Relaxed structures: BiSbTe3

Biaxial strain was applied to a sheet of BiSbTe3 in its plane. Positive strain is tensile. Only the atoms relaxed in the strained cells.

A sheet of BiSbTe3, +0.8% biaxial strain in its plane, relaxed in LDA (Quantum ESPRESSO):
10
Lattice="0 4.2891 0 -7.4478 0 0 0 0 20.4377" pbc="T T F"
Te -2.576 0 6.54
Te -6.121 2.145 6.59
Bi -1.245 2.145 8.216
Sb -4.954 0 8.279
Te 0 0 10.219
Te -3.724 2.145 10.219
Sb -2.493 0 12.159
Bi -6.202 2.145 12.222
Te -1.327 2.145 13.847
Te -4.872 0 13.897

A sheet of BiSbTe3, +1.6% biaxial strain in its plane, relaxed in LDA (Quantum ESPRESSO):
10
Lattice="0 4.3231 0 -7.507 0 0 0 0 20.4377" pbc="T T F"
Te -2.597 0 6.572
Te -6.169 2.162 6.621
Bi -1.256 2.162 8.231
Sb -4.994 0 8.295
Te 0 0 10.219
Te -3.753 2.162 10.219
Sb -2.513 0 12.143
Bi -6.251 2.162 12.207
Te -1.338 2.162 13.817
Te -4.91 0 13.866

A sheet of BiSbTe3, +3.2% biaxial strain in its plane, relaxed in LDA (Quantum ESPRESSO):
10
Lattice="0 4.3912 0 -7.6252 0 0 0 0 20.4377" pbc="T T F"
Te -2.64 0 6.636
Te -6.266 2.196 6.682
Sb -5.073 0 8.326
Bi -1.276 2.196 8.262
Te 0 0 10.219
Te -3.813 2.196 10.219
Sb -2.553 0 12.112
Bi -6.349 2.196 12.176
Te -4.986 0 13.801
Te -1.36 2.196 13.755
